Orthorhombic Ba2AsVO6 from first principles

This crystal was built from Ba2SbVO6 (Pm; itself made from BaSeO3 by substitution) by replacing Sb by As.

The geometry is from PBEsol (420 eV cutoff) under symmetry constraints. Single-point runs followed with r2SCAN. Values from the machine-learned potential MACE-MPA-0 follow a separate relaxation.

Computing times, on virtual CPUs of a shared Intel Xeon (Granite Rapids) server
Method | k-points | One run
PBEsol | 8×5×5 | 3.1 min on 2 CPUs
r2SCAN | 8×5×5 | 3.2 min on 4 CPUs
HSE06 | 5×3×3 | 9.6 min on 2 CPUs
MACE-MPA-0 | n/a | under 1 s on 1 CPU
One run is the wall time to compute the 10-atom cell from scratch, at fixed geometry with those k-points, plus any analysis of its bands, orbitals and charges, which differs between methods.

A machine-learned potential finds that this structure, once disturbed, distorts and gains at least 52 meV per atom. The density of states is a broadened average over interpolated bands, and can be 20% or more from the value at the Fermi level itself. Bulk Ba2AsVO6 was computed with parallel spins. At its relaxed geometry under PBEsol, the lower of two antiparallel starts ends within 15 meV per magnetic atom, so the true order is left open. A review of the runs doubts the spin moment per atom from PBEsol, r2SCAN and HSE06, as the k-mesh, or the interpolation on it, may be too coarse.

data_Ba2AsVO6
_symmetry_space_group_name_H-M 'Amm2'
_symmetry_Int_Tables_number 38
_cell_length_a 6.476
_cell_length_b 3.658
_cell_length_c 13.718
_cell_angle_alpha 90
_cell_angle_beta 90
_cell_angle_gamma 90
loop_
_atom_site_label
_atom_site_fract_x
_atom_site_fract_y
_atom_site_fract_z
O1 0.2916 0 0.1584
O2 0.2084 0 0.8457
O3 0.5 0 0.531
O4 0 0 0.4644
V1 0 0 0.921
As1 0.5 0 0.0765
Ba1 0.5 0 0.3326
Ba2 0 0 0.6662

Property | Method and value
Formation energy (eV/atom) | PBEsol gives −2.316
Spin moment per atom (μB) | PBEsol gives 0.07, r2SCAN gives 0.08
Volume per atom (Å³) | PBEsol gives 16.25, MACE-MPA-0 gives 17.53
Bulk modulus (GPa) | MACE-MPA-0 gives 62
Density of states at E_F (states/eV per atom) | PBEsol gives 0.28, r2SCAN gives 0.20

It has no band gap in PBEsol, and the states at the Fermi level are mainly V d.

At 0 K, MACE-MPA-0 finds it unstable, with imaginary vibration in a supercell of 40 atoms (down to 408i cm⁻¹).